Tetragonal Co9PtNi2 from first principles

This crystal was derived from Fe9PtNi2 (P4/mmm; itself made from Fe3Ni by substitution) by replacing Fe by Co.

The geometry is from PBEsol (VASP, 500 eV cutoff) under symmetry constraints. Single-point runs followed with r2SCAN+rVV10 (VASP). Values from the machine-learned potential PET-OMat-S follow a separate relaxation.

Computing times, on virtual CPUs of a shared server
Method | k-points | One run
PBEsol (VASP) | 8×8×3 | 1.9 min on 8 CPUs
r2SCAN+rVV10 (VASP) | 8×8×3 | 7.1 min on 16 CPUs
PET-OMat-S | n/a | under 1 s on 1 CPU
One run is the wall time to compute the 12-atom cell from scratch, at fixed geometry with those k-points, plus any analysis of its bands, orbitals and charges, which differs between methods.

The cell's proportions changed by 28% as it relaxed. The spins were started parallel, and another order may lie lower.

The crystal is tetragonal (P4/mmm). Its primitive cell in JSON:
{"lattice_angstrom": [[3.5205, 0.0, 0.0], [0.0, 3.5205, 0.0], [0.0, 0.0, 10.4851]], "species": ["Co", "Co", "Co", "Co", "Co", "Co", "Co", "Co", "Co", "Ni", "Ni", "Pt"], "fractional": [[0.0, 0.5, 0.8236], [0.5, 0.5, 0.6624], [0.5, 0.0, 0.8236], [0.0, 0.5, 0.1764], [0.5, 0.5, 0.0], [0.5, 0.0, 0.1764], [0.0, 0.5, 0.5], [0.5, 0.5, 0.3376], [0.5, 0.0, 0.5], [0.0, 0.0, 0.6616], [0.0, 0.0, 0.3384], [0.0, 0.0, 0.0]]}

Property | Method and value
Formation energy (eV/atom) | PBEsol gives −0.004, PET-OMat-S gives −0.013
Spin moment per atom (μB) | PBEsol gives 1.38, r2SCAN+rVV10 gives 1.54
Volume per atom (Å³) | PBEsol gives 10.83, PET-OMat-S gives 11.28
Bulk modulus (GPa) | PET-OMat-S gives 155

It has no band gap in PBEsol, and the states at the Fermi level are mainly Co d.

At 0 K, PET-OMat-S finds no imaginary vibration in a supercell of 48 atoms.